Relaxed structures from a DFT study of C on O's site in Nb2O5 (C2/c)

They can include metastable forms and reference structures, such as a clean host or a free molecule. Learned potentials proposed many of the starting structures, and made any amorphous part.

A periodic cell (CNb48O119, charge +6), relaxed in r2SCAN:
168
Lattice="-12.7944 0 -0.0595 -3.5454 7.3394 -10.813 -3.5454 -7.3394 -10.813" pbc="T T T"
O -7.428 0.565 -20.212
O -10.244 -0.337 -19.67
O -12.771 0.254 -19.146
O -15.724 -0.262 -18.844
O -8.91 1.85 -18.44
O -11.742 -2.089 -18.251
O -18.253 0.419 -18.335
Nb -16.368 1.219 -17.653
Nb -10.094 -1.274 -17.612
Nb -6.232 -1.289 -17.555
O -8.154 -0.075 -17.583
Nb -12.811 1.208 -17.599
C -8.139 1.236 -17.622
O -14.594 1.968 -17.643
O -17.365 -2.075 -17.005
O -10.944 0.354 -16.946
O -17.541 2.733 -16.936
O -7.332 1.872 -16.839
O -13.48 -0.298 -16.464
O -7.212 -2.617 -16.428
O -16.361 0.258 -16.114
O -9.949 2.743 -16.057
O -9.945 -2.148 -16.046
O -12.46 -2.816 -15.56
O -12.44 2.054 -15.586
O -6.059 -0.342 -15.523
O -8.871 -4.408 -14.88
Nb -10.689 -3.739 -14.877
Nb -7.11 -3.673 -14.899
O -15.269 -1.996 -14.909
Nb -17.037 -1.262 -14.874
Nb -13.484 -1.283 -14.904
O -8.833 0.484 -14.939
Nb -10.677 1.174 -14.898
O -15.223 2.825 -14.924
Nb -16.946 3.533 -14.946
Nb -13.41 3.63 -14.935
Nb -7.059 1.012 -14.591
O -5.301 -2.781 -14.213
O -11.674 -0.371 -14.236
O -5.294 2.074 -14.238
O -11.683 4.531 -14.242
O -14.193 0.28 -13.773
O -7.785 2.763 -13.821
O -14.248 5.138 -13.833
O -14.224 -4.647 -13.718
O -7.82 -2.157 -13.693
O -17.061 -0.252 -13.362
O -10.639 2.153 -13.364
O -17.015 4.548 -13.402
O -17.091 -5.171 -13.346
O -10.665 -2.738 -13.349
O -13.188 -2.1 -12.869
O -13.147 2.802 -12.873
O -6.806 -4.493 -12.811
O -6.819 0.343 -12.816
O -6.79 5.28 -12.845
Nb -4.911 6.038 -12.252
Nb -14.204 6.065 -12.275
Nb -11.457 -6.101 -12.177
O -9.661 -5.271 -12.185
Nb -14.229 -3.628 -12.199
O -16.009 -2.886 -12.229
Nb -11.381 -1.213 -12.203
O -9.602 -0.468 -12.169
Nb -14.157 1.259 -12.239
O -15.949 2.02 -12.194
Nb -11.342 3.677 -12.187
Nb -7.783 3.69 -12.231
O -9.559 4.418 -12.189
Nb -7.922 -5.928 -12.125
Nb -4.982 -3.62 -12.131
Nb -7.873 -1.308 -12.083
Nb -4.899 1.288 -12.103
O -12.445 -4.559 -11.504
O -6.009 -2.081 -11.495
O -12.404 0.338 -11.53
O -5.986 2.813 -11.529
O -12.375 5.24 -11.546
O -14.946 -0.275 -11.093
O -8.489 2.157 -11.054
O -14.9 4.565 -11.092
O -8.507 7.094 -11.062
O -14.965 -5.142 -10.979
O -8.559 -2.795 -10.988
O -4.956 5.181 -10.65
O -11.389 -7.07 -10.64
O -11.372 -2.187 -10.641
O -4.967 0.282 -10.596
O -11.357 2.699 -10.649
O -4.987 -4.552 -10.536
O -13.884 6.897 -10.259
O -13.907 -2.789 -10.176
O -13.879 2.059 -10.162
O -7.484 -5.269 -10.127
O -7.497 -0.384 -10.119
O -7.468 4.55 -10.149
Nb -5.678 -6.295 -9.758
Nb -14.783 -6.311 -9.588
Nb -14.941 -1.235 -9.56
Nb -12.115 -3.671 -9.502
O -3.911 -2.007 -9.473
O -10.284 0.448 -9.479
Nb -12.068 1.134 -9.518
Nb -8.493 1.195 -9.507
O -3.91 2.912 -9.479
Nb -14.9 3.585 -9.546
Nb -5.68 3.65 -9.452
O -10.265 5.314 -9.491
Nb -12.029 5.991 -9.528
Nb -8.492 6.089 -9.547
O -10.331 -4.456 -9.435
Nb -8.557 -3.741 -9.393
Nb -5.689 -1.284 -9.446
O -13.105 4.508 -8.867
O -13.315 -5.166 -8.801
O -6.672 -2.891 -8.795
O -13.121 -0.395 -8.813
O -6.709 2.118 -8.806
O -9.199 -2.185 -8.287
O -2.843 0.279 -8.306
O -9.237 2.728 -8.339
O -2.822 5.204 -8.326
O -12.07 2.122 -7.955
O -12.124 -2.728 -7.948
O -5.703 -0.299 -7.911
O -5.567 4.71 -7.944
O -8.103 -4.602 -7.456
O -14.686 -2.151 -7.492
O -14.615 2.817 -7.483
O -8.215 0.373 -7.436
O -4.586 -3.033 -6.884
Nb -12.796 -1.152 -6.807
Nb -9.233 -1.133 -6.774
O -11.034 -0.453 -6.757
Nb -6.394 1.266 -6.761
Nb -2.838 1.263 -6.774
O -4.617 1.997 -6.759
Nb -12.758 3.622 -6.849
Nb -9.265 3.633 -6.767
O -11.021 4.445 -6.816
Nb -6.476 -3.568 -6.75
Nb -2.805 -3.406 -6.4
O -7.403 -2.054 -6.103
O -13.839 0.351 -6.147
O -7.427 2.817 -6.122
O -9.912 -2.755 -5.664
O -3.551 -0.283 -5.594
O -9.976 2.147 -5.637
O -12.906 -2.251 -5.315
O -12.804 2.736 -5.26
O -6.41 0.303 -5.209
O -2.657 -2.82 -4.653
O -8.936 -0.373 -4.743
O -2.536 2.132 -4.718
O -5.342 -1.972 -4.072
O -11.763 0.455 -4.101
Nb -13.536 1.215 -4.087
Nb -9.98 1.169 -4.073
Nb -7.12 -1.224 -4.04
Nb -3.654 -1.055 -3.941
O -1.75 -0.36 -3.393
O -8.16 2.072 -3.422
O -4.334 0.403 -2.895
O -7.09 -0.275 -2.495
O -9.639 0.323 -2.065
O -12.418 -0.48 -1.409
O -2.39 0.362 -0.71

A periodic cell (CNb20O49, charge +6), relaxed in r2SCAN:
70
Lattice="6.3972 -7.3394 0.0298 -7.8231 -2.4465 5.3619 -4.9713 -7.3394 -5.4214" pbc="T T T"
Nb -3.607 -11.098 -4.145
O -5.347 -6.959 -4.088
Nb -0.725 -13.528 -4.041
Nb -3.706 -6.002 -3.908
O -1.666 -10.122 -3.443
O -1.776 -15.058 -3.348
O -4.202 -9.556 -3
O 2.059 -11.942 -2.729
O -0.664 -12.541 -2.503
O -7.042 -10.044 -2.496
O -0.674 -7.626 -2.418
O -3.183 -11.888 -2.048
O 3.188 -9.384 -1.981
O -3.231 -7.013 -1.994
Nb -1.413 -10.839 -1.681
Nb -4.287 -8.571 -1.463
Nb -4.195 -13.426 -1.36
Nb -7.799 -8.503 -1.384
O -6.034 -7.776 -1.382
O -5.992 -12.691 -1.308
O 0.346 -10.268 -1.271
Nb -1.465 -6.097 -1.275
O 0.319 -5.35 -1.341
Nb 2.209 -10.805 -1.242
Nb 2.038 -6.171 -1.234
O -2.413 -14.307 -0.66
O 3.96 -6.967 -0.686
O -8.82 -11.833 -0.647
O -2.389 -9.503 -0.637
O -2.589 -4.6 -0.601
O -4.962 -10.113 -0.297
O 1.435 -2.759 -0.274
O 1.391 -7.69 -0.175
O -4.933 -14.902 -0.103
O -1.061 -12.101 0.12
O -5.182 -5.14 0.085
O -7.766 -14.43 0.202
O -7.798 -9.435 0.231
O -1.387 -7.111 0.244
O -1.414 -2.145 0.185
C -6.407 -5.392 0.38
O -3.935 -7.858 0.525
O -3.839 -12.521 0.708
O 2.458 -5.288 0.702
O -3.952 -2.801 0.704
O -10.367 -10.088 0.769
O -6.557 -6.407 1.236
Nb -4.935 -10.894 1.335
Nb -2.032 -8.703 1.27
O -0.384 -4.506 1.297
Nb -2.08 -3.585 1.341
O -6.658 -11.785 1.421
Nb -8.348 -10.943 1.363
Nb 1.434 -8.605 1.445
Nb -8.767 -6.179 1.401
O -0.33 -9.44 1.467
Nb -4.425 -6.519 1.692
O -3.115 -10.17 2.021
O -9.581 -7.726 2.077
O -3.3 -5.065 2.108
O -5.63 -9.365 2.428
O 0.648 -7.102 2.553
O -2.576 -7.431 2.654
O -8.514 -5.171 2.874
O -4.642 -2.173 3.382
O -4.878 -6.851 3.496
Nb -2.79 -10.895 4.042
O -0.977 -10.252 4
Nb -2.769 -6.02 4.173
Nb -5.618 -3.444 4.488

A periodic cell (CNb48O119, charge +6), relaxed in r2SCAN:
168
Lattice="-12.7944 0 -0.0595 -3.5454 7.3394 -10.813 -3.5454 -7.3394 -10.813" pbc="T T T"
O -17.438 -0.353 -20.99
O -7.466 0.437 -20.267
O -10.287 -0.332 -19.606
O -12.87 0.395 -19.131
O -15.616 -0.266 -18.76
O -18.159 0.312 -18.292
O -11.768 -2.04 -18.236
Nb -6.454 -1.236 -17.694
Nb -9.984 -1.191 -17.568
O -8.189 -0.434 -17.595
Nb -16.367 1.239 -17.621
O -14.585 2.018 -17.557
Nb -12.807 1.34 -17.542
O -17.339 -2.088 -16.955
O -10.946 0.421 -16.903
O -17.484 2.748 -16.896
O -7.079 -2.773 -16.492
O -13.448 -0.248 -16.407
O -7.321 2.214 -16.155
O -16.344 0.264 -16.083
O -9.582 2.625 -16.131
O -9.952 -2.117 -16.002
C -8.534 1.986 -15.841
O -6.104 -0.499 -15.705
O -12.464 -2.813 -15.565
O -12.416 2.152 -15.545
Nb -17.032 -1.385 -15.062
O -8.691 0.962 -15.015
Nb -16.993 3.834 -14.998
O -8.865 -4.426 -14.889
Nb -10.654 -3.732 -14.895
Nb -7.085 -3.711 -14.919
O -15.289 -2.034 -14.864
Nb -13.488 -1.318 -14.919
Nb -10.911 1.159 -14.871
O -15.285 2.938 -14.925
Nb -13.546 3.791 -14.86
Nb -6.548 0.849 -14.54
O -11.672 4.546 -14.254
O -5.27 -2.812 -14.237
O -11.682 -0.41 -14.213
O -5.436 2.322 -14.134
O -14.215 -4.62 -13.762
O -7.755 -2.073 -13.784
O -14.192 0.276 -13.785
O -14.223 5.25 -13.763
O -4.726 -0.042 -13.611
O -17.058 -5.172 -13.381
O -10.61 2.172 -13.41
O -17.011 4.659 -13.382
O -10.662 -2.77 -13.334
O -13.185 -2.087 -12.875
O -13.123 2.816 -12.901
O -6.79 5.172 -12.871
O -6.796 -4.504 -12.85
O -7.032 0.509 -12.766
O -9.618 -0.479 -12.257
O -9.513 4.391 -12.286
Nb -11.375 -6.053 -12.189
Nb -7.8 -6.047 -12.192
O -9.585 -5.341 -12.176
Nb -14.22 -3.652 -12.227
Nb -4.975 -3.64 -12.159
O -16.003 -2.885 -12.229
Nb -11.375 -1.277 -12.16
Nb -14.1 1.236 -12.246
O -15.91 2.045 -12.236
Nb -11.376 3.748 -12.223
Nb -14.204 6.227 -12.17
Nb -4.977 6.183 -12.161
Nb -7.892 -1.318 -12.124
Nb -4.854 1.412 -12.139
Nb -7.769 3.944 -11.76
O -5.999 -2.046 -11.553
O -12.382 0.34 -11.571
O -12.37 5.267 -11.56
O -12.418 -4.523 -11.54
O -5.979 2.846 -11.488
O -8.584 -2.787 -11.05
O -14.945 -0.268 -11.127
O -8.477 2.165 -11.132
O -14.879 4.595 -11.107
O -14.944 -5.146 -11.018
O -8.525 7.056 -11.02
O -11.373 -7.05 -10.657
O -4.876 0.327 -10.674
O -11.335 2.729 -10.71
O -4.995 -4.606 -10.621
O -11.331 -2.175 -10.59
O -5.034 5.158 -10.632
O -13.888 -2.784 -10.172
O -7.482 -0.352 -10.185
O -13.832 2.064 -10.203
O -7.521 -5.248 -10.113
O -7.544 4.586 -10.027
Nb -14.92 -1.214 -9.574
Nb -5.629 -1.154 -9.578
O -10.245 0.466 -9.551
Nb -14.824 3.62 -9.57
Nb -5.688 -6.155 -9.463
Nb -14.943 -6.15 -9.495
O -10.362 -4.489 -9.493
Nb -8.632 -3.785 -9.472
Nb -12.17 -3.701 -9.479
O -3.895 -1.979 -9.494
Nb -12.028 1.196 -9.543
Nb -8.48 1.215 -9.54
O -3.834 2.846 -9.465
O -10.301 5.364 -9.489
Nb -12.08 6.102 -9.497
Nb -5.546 3.623 -9.395
Nb -8.604 6.274 -9.381
O -6.661 -2.796 -8.887
O -13.085 -0.355 -8.876
O -6.683 2.118 -8.859
O -13.103 4.539 -8.862
O -13.145 -5.256 -8.808
O -9.207 2.744 -8.378
O -2.874 5.146 -8.419
O -9.171 -2.195 -8.325
O -2.815 0.29 -8.326
O -2.856 -4.653 -8.206
O -5.677 -0.269 -7.99
O -12.028 2.157 -7.99
O -5.663 -5.167 -7.92
O -12.102 -2.728 -7.942
O -5.649 4.622 -7.878
O -14.599 -2.062 -7.52
O -8.181 0.365 -7.497
O -14.573 2.811 -7.495
O -8.182 -4.514 -7.433
Nb -6.369 -3.429 -7.103
Nb -12.747 -1.069 -6.894
O -10.97 -0.408 -6.853
Nb -2.741 -3.531 -6.768
Nb -9.192 -1.156 -6.807
Nb -6.401 1.279 -6.792
Nb -2.834 1.286 -6.792
O -4.619 2.006 -6.817
Nb -12.769 3.656 -6.83
Nb -9.225 3.698 -6.823
O -11.002 4.439 -6.793
O -4.606 -2.903 -6.747
O -13.813 0.377 -6.182
O -7.387 -2.127 -6.125
O -7.411 2.824 -6.136
O -9.946 -2.701 -5.653
O -9.932 2.168 -5.656
O -3.554 -0.25 -5.622
O -12.765 -2.09 -5.315
O -6.385 0.274 -5.268
O -12.781 2.722 -5.274
O -2.52 -2.767 -4.757
O -8.903 -0.365 -4.79
O -2.515 2.091 -4.733
O -5.319 -2.01 -4.091
Nb -7.086 -1.233 -4.073
Nb -3.566 -1.215 -4.081
O -11.727 0.465 -4.115
Nb -13.513 1.184 -4.1
Nb -9.936 1.182 -4.121
O -1.748 -0.366 -3.375
O -8.139 2.079 -3.439
O -4.27 0.28 -2.9
O -7.1 -0.263 -2.539
O -9.631 0.375 -2.053
O -12.45 -0.433 -1.365
O -2.469 0.362 -0.691

A periodic cell (CNb20O49, charge +6), relaxed in r2SCAN:
70
Lattice="6.3972 -7.3394 0.0298 -7.8231 -2.4465 5.3619 -4.9713 -7.3394 -5.4214" pbc="T T T"
Nb -0.792 -13.665 -4.521
Nb -3.642 -11.088 -4.205
Nb -3.621 -6.214 -4.07
O -5.434 -6.856 -4.031
O -1.535 -10.257 -3.528
O -1.768 -14.933 -3.411
O 2.106 -11.94 -2.901
O -3.84 -9.676 -2.686
O -7.056 -10.005 -2.582
O -0.78 -7.745 -2.458
O -3.109 -12.042 -2.137
O 3.169 -9.386 -2.105
O -3.294 -6.94 -2.051
Nb -1.99 -10.586 -1.724
Nb -7.844 -8.504 -1.477
O -6.081 -7.666 -1.496
O 0.247 -5.324 -1.452
Nb -4.332 -13.524 -1.37
Nb 2.359 -10.936 -1.423
Nb -1.474 -6.218 -1.364
Nb 1.939 -6.164 -1.394
O -6.027 -12.604 -1.328
O 0.15 -10.738 -1.27
Nb -4.38 -8.407 -1.3
O 3.956 -7.021 -0.801
O -2.457 -14.306 -0.734
O -8.869 -11.82 -0.731
O -2.567 -4.591 -0.734
O -2.475 -9.249 -0.556
C -0.012 -11.736 -0.449
O -5.022 -9.998 -0.271
O 1.387 -7.672 -0.262
O -4.996 -14.964 -0.214
O 1.353 -2.678 -0.233
O -1.215 -11.958 -0.122
O -5.34 -4.991 -0.132
O -7.802 -9.418 0.145
O -1.477 -2.206 0.073
O -7.846 -14.349 0.243
O -1.447 -6.997 0.268
O -3.82 -12.508 0.57
O -4.019 -7.608 0.609
O 2.409 -5.275 0.616
O -3.993 -2.797 0.632
O -10.37 -10.142 0.657
Nb -4.945 -11.013 1.248
Nb -8.447 -10.937 1.201
O -6.758 -6.838 1.235
Nb -8.622 -6.307 1.213
O -6.729 -11.76 1.31
O -0.377 -9.333 1.349
O -0.418 -4.418 1.279
Nb -2.216 -3.682 1.331
Nb 1.388 -8.607 1.353
Nb -2.123 -8.538 1.434
Nb -4.997 -6.264 1.644
O -3.178 -10.097 1.963
O -9.597 -7.727 1.952
O -3.227 -5.219 2.019
O -5.737 -9.483 2.388
O 0.632 -7.065 2.467
O -5.747 -4.569 2.479
O -8.47 -5.168 2.698
O -2.208 -7.553 2.97
O -4.634 -2.049 3.319
O -4.744 -6.985 3.409
Nb -2.706 -11.108 3.878
Nb -5.687 -3.579 4.012
O -1.066 -10.149 4.058
Nb -2.806 -6.01 4.114

A periodic cell (CNb48O119, charge +6), relaxed in r2SCAN:
168
Lattice="-12.7944 0 -0.0595 -3.5454 7.3394 -10.813 -3.5454 -7.3394 -10.813" pbc="T T T"
O -17.468 -0.369 -20.973
O -7.528 0.508 -20.185
O -10.25 -0.273 -19.597
O -12.824 0.236 -19.14
O -15.613 -0.353 -18.769
O -11.746 -2.075 -18.279
O -18.167 0.352 -18.275
Nb -16.289 1.099 -17.677
Nb -9.929 -1.219 -17.571
Nb -6.409 -1.21 -17.588
O -8.175 -0.428 -17.568
O -14.555 1.969 -17.606
Nb -12.85 1.071 -17.527
O -17.42 2.744 -16.985
O -17.388 -2.072 -16.932
O -10.97 0.332 -16.899
C -8.508 2.919 -16.628
O -7.112 -2.715 -16.389
O -13.521 -0.343 -16.398
O -7.455 2.278 -16.336
O -9.719 2.689 -16.31
O -16.342 0.263 -16.064
O -9.941 -2.187 -16.03
O -12.349 2.153 -15.634
O -12.478 -2.816 -15.535
O -6.106 -0.31 -15.528
O -15.247 2.881 -14.964
Nb -17.022 3.555 -14.99
Nb -10.662 -3.724 -14.863
Nb -7.094 -3.719 -14.867
O -15.319 -2.031 -14.872
Nb -17.101 -1.278 -14.908
O -8.89 0.462 -14.91
Nb -10.757 1.094 -14.888
Nb -13.463 3.669 -14.904
O -8.877 -4.442 -14.838
Nb -13.546 -1.374 -14.82
Nb -7.13 0.992 -14.558
O -5.313 -2.802 -14.162
O -11.686 -0.377 -14.194
O -5.309 2.075 -14.221
O -11.675 4.587 -14.237
O -14.186 0.29 -13.777
O -14.218 5.167 -13.768
O -14.26 -4.594 -13.729
O -7.815 -2.168 -13.668
O -7.83 2.729 -13.733
O -17.115 -0.246 -13.388
O -10.634 2.212 -13.448
O -16.969 4.504 -13.4
O -17.081 -5.183 -13.336
O -10.683 -2.73 -13.325
O -13.143 2.814 -12.904
O -6.754 5.235 -12.862
O -6.812 -4.555 -12.799
O -13.209 -2.08 -12.844
O -6.833 0.358 -12.771
Nb -7.949 -6.062 -12.264
Nb -4.894 5.962 -12.275
O -9.662 -5.287 -12.191
Nb -14.259 -3.633 -12.174
O -16.041 -2.902 -12.169
O -9.595 -0.457 -12.159
Nb -14.117 1.258 -12.237
Nb -4.863 1.352 -12.185
O -15.925 2.046 -12.22
Nb -11.345 3.708 -12.22
Nb -7.806 3.717 -12.191
O -9.574 4.463 -12.198
Nb -14.215 6.141 -12.217
Nb -11.467 -6.061 -12.144
Nb -5.012 -3.655 -12.117
Nb -7.858 -1.285 -12.08
Nb -11.361 -1.223 -12.14
O -12.457 -4.503 -11.514
O -6.012 -2.088 -11.471
O -12.399 0.344 -11.544
O -5.973 2.814 -11.543
O -12.392 5.255 -11.539
O -14.957 -0.267 -11.126
O -14.913 4.609 -11.062
O -14.955 -5.171 -11.011
O -8.616 -2.76 -10.98
O -8.5 2.167 -11.037
O -8.463 7.08 -11.026
O -11.346 2.708 -10.695
O -11.412 -7.032 -10.606
O -11.348 -2.172 -10.587
O -4.912 0.345 -10.61
O -4.968 5.188 -10.634
O -5.016 -4.604 -10.525
O -7.516 -5.284 -10.172
O -13.873 2.081 -10.176
O -13.91 -2.782 -10.147
O -7.493 -0.392 -10.098
O -7.478 4.541 -10.147
Nb -5.724 -6.384 -9.894
Nb -14.915 -1.164 -9.556
Nb -12.084 6.005 -9.555
Nb -14.91 -6.187 -9.496
O -10.378 -4.483 -9.484
Nb -8.64 -3.851 -9.519
Nb -12.191 -3.674 -9.471
Nb -5.602 -1.117 -9.53
O -10.287 0.446 -9.483
Nb -12.069 1.211 -9.486
Nb -8.519 1.2 -9.493
O -3.91 2.903 -9.483
Nb -14.915 3.611 -9.53
Nb -5.696 3.612 -9.459
O -10.293 5.331 -9.537
Nb -8.518 6.062 -9.493
O -3.877 -1.962 -9.399
O -6.456 -2.946 -8.887
O -13.113 4.524 -8.851
O -13.166 -5.258 -8.817
O -13.105 -0.354 -8.84
O -6.7 2.067 -8.805
O -2.833 0.332 -8.324
O -9.233 2.731 -8.335
O -2.853 5.166 -8.312
O -2.887 -4.614 -8.25
O -8.766 -2.401 -8.041
O -12.075 2.18 -7.951
O -12.102 -2.72 -7.929
O -5.733 -0.355 -7.871
O -5.677 4.62 -7.938
O -8.056 -4.769 -7.528
O -14.608 -2.033 -7.505
O -14.606 2.823 -7.467
O -8.223 0.373 -7.418
Nb -6.952 -3.292 -7.119
O -10.999 -0.413 -6.857
Nb -2.582 -3.604 -6.786
Nb -12.802 -1.122 -6.798
Nb -2.84 1.294 -6.763
O -4.628 1.991 -6.765
Nb -12.809 3.719 -6.781
Nb -9.23 3.718 -6.803
O -11.017 4.437 -6.787
Nb -9.254 -1.051 -6.653
Nb -6.408 1.275 -6.735
O -4.805 -3.406 -6.645
O -13.825 0.372 -6.152
O -7.434 2.811 -6.111
O -7.389 -1.942 -5.951
O -3.547 -0.324 -5.66
O -9.945 -2.706 -5.633
O -9.963 2.176 -5.632
O -12.843 -2.192 -5.308
O -6.417 0.336 -5.163
O -12.814 2.733 -5.248
O -2.554 -2.86 -4.757
O -8.95 -0.353 -4.761
O -2.538 2.075 -4.709
O -5.307 -2.004 -4.06
Nb -3.509 -1.249 -4.093
O -11.743 0.461 -4.111
Nb -13.518 1.204 -4.08
Nb -9.975 1.247 -4.074
Nb -7.039 -1.2 -3.962
O -1.728 -0.398 -3.425
O -8.17 2.089 -3.411
O -4.302 0.275 -2.964
O -7.075 -0.246 -2.423
O -9.641 0.361 -2.04
O -12.445 -0.459 -1.422
O -2.406 0.314 -0.815

A periodic cell (CNb20O49, charge +6), relaxed in HSE06:
70
Lattice="6.3972 -7.3394 0.0298 -7.8231 -2.4465 5.3619 -4.9713 -7.3394 -5.4214" pbc="T T T"
Nb -0.672 -13.63 -4.346
Nb -3.375 -6.267 -4.205
O 1.129 -14.01 -4.055
Nb -3.406 -11.048 -4.093
O -1.705 -14.954 -3.44
O -1.643 -10.18 -3.409
O -4.144 -9.487 -2.865
O -0.807 -7.559 -2.659
O -7.008 -9.936 -2.629
O -0.368 -12.819 -2.218
O -3.051 -11.913 -2.056
O 3.122 -9.474 -2.055
O -3.296 -6.924 -2.132
O 0.435 -10.395 -1.453
Nb -7.942 -8.579 -1.455
Nb -4.091 -8.563 -1.378
O -6.001 -7.406 -1.422
C -5.979 -6.087 -1.436
Nb -1.53 -6.077 -1.405
O 0.285 -5.413 -1.415
Nb -4.199 -13.326 -1.284
O -5.964 -12.665 -1.34
Nb -1.418 -10.934 -1.349
Nb 1.994 -6.134 -1.296
Nb 2.227 -10.685 -0.997
O -8.803 -11.877 -0.781
O -2.411 -14.317 -0.684
O -2.419 -9.387 -0.725
O -5.198 -5.473 -0.665
O -2.633 -4.573 -0.708
O 4.041 -7.023 -0.645
O -4.898 -14.893 -0.178
O -5.004 -9.903 -0.198
O 1.442 -7.613 -0.163
O 1.529 -2.762 -0.191
O -7.823 -9.491 0.043
O -1.493 -2.256 0.041
O -7.824 -14.338 0.14
O -1.431 -11.901 0.137
O -1.492 -7.043 0.075
O -10.294 -10.169 0.508
O -3.909 -12.476 0.618
O -3.924 -7.631 0.675
O 2.511 -5.249 0.663
O -4.033 -2.742 0.695
Nb -8.529 -6.149 1.243
O -6.692 -11.644 1.3
Nb -8.469 -11.068 1.279
Nb -4.928 -10.932 1.286
O -6.704 -6.74 1.292
O -0.365 -9.189 1.35
Nb -2.15 -8.538 1.375
O -0.271 -4.324 1.386
Nb -2.02 -3.704 1.374
Nb 1.33 -8.391 1.48
Nb -4.896 -6.295 1.598
O -9.723 -7.576 1.946
O -3.147 -10.086 2.006
O -3.145 -5.182 1.973
O -5.624 -4.551 2.38
O -5.648 -9.501 2.556
O 0.728 -6.972 2.569
O -8.544 -5.17 2.752
O -2.158 -7.54 2.85
O -4.701 -6.989 3.325
O -4.63 -2.057 3.336
Nb -2.74 -11.055 3.946
Nb -5.623 -3.738 3.96
O -7.408 -3.024 4.036
Nb -2.741 -6.037 4.064

A periodic cell (CNb20O49, charge +5, net moment 1 μB), relaxed in HSE06:
70
Lattice="6.3972 -7.3394 0.0298 -7.8231 -2.4465 5.3619 -4.9713 -7.3394 -5.4214" pbc="T T T"
Nb -0.7 -13.52 -4.077
Nb -3.401 -11.048 -4.125
O -5.314 -6.812 -4.11
Nb -3.579 -6.037 -4.058
O -1.685 -10.141 -3.466
O -1.76 -15.057 -3.395
O -4.2 -9.538 -2.984
O 2.111 -11.918 -2.906
O -7.188 -10.102 -2.703
O -0.74 -12.52 -2.613
O -0.736 -7.621 -2.597
O 3.18 -9.396 -2.095
O -3.248 -7.006 -2.094
O -3.212 -11.883 -2.046
Nb 2.28 -10.869 -1.488
Nb -4.2 -8.587 -1.495
Nb -1.383 -10.993 -1.384
Nb -7.776 -8.531 -1.432
O -6.011 -7.934 -1.438
Nb -1.477 -6.146 -1.43
O -6.006 -12.748 -1.346
O 0.44 -10.465 -1.306
O 0.321 -5.513 -1.331
Nb -4.184 -13.272 -1.222
Nb 2.03 -6.312 -1.207
O -8.858 -11.908 -0.787
O -2.44 -14.359 -0.746
O -2.419 -9.458 -0.734
O 3.984 -7.053 -0.698
O -2.666 -4.619 -0.683
O -4.921 -10.087 -0.264
O -4.936 -14.943 -0.197
O 1.494 -2.782 -0.23
O 1.488 -7.804 -0.143
O -7.862 -9.576 0.036
O -7.843 -14.428 0.077
O -1.43 -11.976 0.096
O -1.496 -7.084 0.084
O -1.668 -2.283 0.058
O -3.91 -12.555 0.638
O -10.363 -10.114 0.619
O -3.994 -7.761 0.566
O 2.452 -5.308 0.651
O -4.393 -3.191 0.79
O -6.655 -6.729 1.234
Nb -8.414 -11.067 1.29
Nb -4.913 -10.913 1.29
Nb -2.109 -8.629 1.274
Nb -8.519 -6.15 1.282
O -0.278 -4.398 1.338
C -4.927 -4.193 1.344
Nb -1.986 -3.784 1.282
O -6.675 -11.704 1.359
O -0.377 -9.247 1.422
Nb 1.301 -8.321 1.645
Nb -4.862 -6.566 1.631
O -3.285 -5.263 1.934
O -3.136 -10.139 1.999
O -9.561 -7.645 1.954
O -5.673 -4.361 2.296
O -5.636 -9.455 2.489
O 0.635 -6.912 2.524
O -2.281 -7.547 2.725
O -8.541 -5.162 2.756
O -4.727 -2.092 3.324
O -4.76 -7.033 3.417
Nb -2.828 -10.967 4.004
Nb -2.79 -6.101 4.042
O -7.42 -3.059 4.063
Nb -5.613 -3.498 4.346

A periodic cell (CNb20O49, charge +4), relaxed in HSE06:
70
Lattice="6.3972 -7.3394 0.0298 -7.8231 -2.4465 5.3619 -4.9713 -7.3394 -5.4214" pbc="T T T"
Nb -0.704 -13.51 -4.081
Nb -3.415 -11.036 -4.127
O -5.314 -6.807 -4.108
Nb -3.571 -6.058 -4.051
O -1.697 -10.13 -3.463
O -1.754 -15.052 -3.406
O -4.206 -9.53 -2.967
O 2.124 -11.962 -2.833
O -7.188 -10.083 -2.69
O -0.744 -12.516 -2.612
O -0.736 -7.612 -2.606
O 3.163 -9.419 -2.094
O -3.228 -7.012 -2.091
O -3.217 -11.887 -2.045
Nb -4.201 -8.576 -1.478
Nb -1.394 -10.985 -1.386
Nb 2.267 -10.877 -1.433
Nb -7.776 -8.523 -1.436
O -6.006 -7.913 -1.432
Nb -1.47 -6.145 -1.407
Nb -4.186 -13.306 -1.267
O -6 -12.757 -1.34
O 0.423 -10.44 -1.336
O 0.334 -5.507 -1.34
Nb 2.071 -6.24 -1.25
O -8.855 -11.896 -0.776
O -2.439 -14.351 -0.746
O -2.43 -9.459 -0.739
O 3.982 -7.049 -0.705
O -2.642 -4.637 -0.654
O -4.937 -14.93 -0.17
O -4.926 -10.066 -0.244
O 1.49 -2.773 -0.227
O 1.505 -7.761 -0.142
O -7.851 -9.554 0.04
O -7.86 -14.436 0.068
O -1.432 -11.965 0.096
O -1.468 -7.094 0.091
O -1.701 -2.289 0.061
O -3.913 -12.556 0.628
O -10.358 -10.107 0.596
O -3.964 -7.705 0.561
O 2.453 -5.287 0.655
O -4.436 -3.222 0.773
O -6.679 -6.732 1.226
C -5.008 -4.309 1.235
O -6.693 -11.699 1.334
Nb -8.439 -11.055 1.278
Nb -4.919 -10.948 1.281
Nb -2.129 -8.631 1.302
Nb -8.539 -6.145 1.28
O -0.283 -4.388 1.346
Nb -2.019 -3.827 1.33
O -0.383 -9.247 1.401
Nb 1.316 -8.372 1.583
Nb -4.883 -6.464 1.562
O -3.153 -10.15 1.997
O -9.559 -7.642 1.957
O -3.13 -5.314 2.026
O -5.624 -4.343 2.331
O -5.639 -9.482 2.503
O 0.656 -6.959 2.523
O -2.239 -7.611 2.776
O -8.55 -5.163 2.76
O -4.744 -6.991 3.384
O -4.712 -2.063 3.351
Nb -2.847 -10.99 4.022
Nb -2.798 -6.087 4.029
O -7.43 -3.068 4.066
Nb -5.616 -3.494 4.282
